Monoclinic AlNO4 from first principles

AlNO4 was modelled from AlPO4 (P3121) by replacing P by N, then relaxing it anew from a structure of space group P21.

Method
The geometry is from PBEsol (VASP, 520 eV cutoff) under symmetry constraints. Single-point runs followed with the hybrid HSE06@PBE (GPAW). Values from the machine-learned potential MACE-MPA-0 follow a separate relaxation.

Computing times, on virtual CPUs of a shared server
Method | k-points | One run
PBEsol (VASP) | 6×3×6 | not given
r2SCAN (GPAW) | 6×3×6 | 12 min on 6 CPUs
HSE06@PBE (GPAW) | 3×2×3 | 2.9 min on 2 CPUs
MACE-MPA-0 | n/a | under 1 s on 1 CPU
One run is the wall time to compute the 12-atom cell from scratch, at fixed geometry with those k-points, plus any analysis of its bands, orbitals and charges, which differs between methods.

Structure
The crystal is monoclinic (P21). Its primitive cell in POSCAR format:
AlNO4
1.0
4.527 0 -0.002
0 7.6257 0
-2.2013 0 3.8584
O Al N
8 2 2
Direct
0.439 0.4177 0.6665
0.561 0.9177 0.3335
0.9382 0.565 0.4189
0.0618 0.065 0.5811
0.4318 0.7047 0.6898
0.5682 0.2047 0.3102
0.7538 0.0414 0.0088
0.2462 0.5414 0.9912
0.4114 0.9349 0.6409
0.5886 0.4349 0.3591
0.2616 0.5596 0.6932
0.7384 0.0596 0.3068

Stability
At 0 K, PBEsol finds no imaginary vibration at the zone centre, though MACE-MPA-0 finds it unstable against strain. In PBEsol another structure, of space group I-4, lies 40 meV/atom lower.

Properties
Property | Method and value
Band gap (eV) | PBEsol gives 5.46, HSE06@PBE gives 7.62
Formation energy (eV/atom) | PBEsol gives −1.113, MACE-MPA-0 gives −1.123
Volume per atom (Å³) | PBEsol gives 11.10, MACE-MPA-0 gives 11.67
Mean static permittivity | PBEsol gives 6.3
Bulk modulus (GPa) | PBEsol gives 48

In PBEsol the gap is indirect; the valence edge is mainly O p; the conduction edge is mainly O s and Al s.